Relaxed structures: Ga3InN4

In Ga3InN4, every N atom was replaced by P, As or Sb. Each began in the structure of Ga3InN4, and the atoms and the lattice relaxed within its symmetry.

Ga3InP4 (P3m1), relaxed in PBEsol:
{"group": "P3m1", "cell": {"a": 3.907, "c": 12.932}, "sites": [["Ga", "1a", 0, 0, 0.2504], ["Ga", "1c", "2/3", "1/3", 0.0078], ["Ga", "1c", "2/3", "1/3", 0.4926], ["In", "1a", 0, 0, 0.7522], ["P", "1a", 0, 0, 0.4334], ["P", "1a", 0, 0, 0.9484], ["P", "1c", "2/3", "1/3", 0.1909], ["P", "1c", "2/3", "1/3", 0.6743]]}
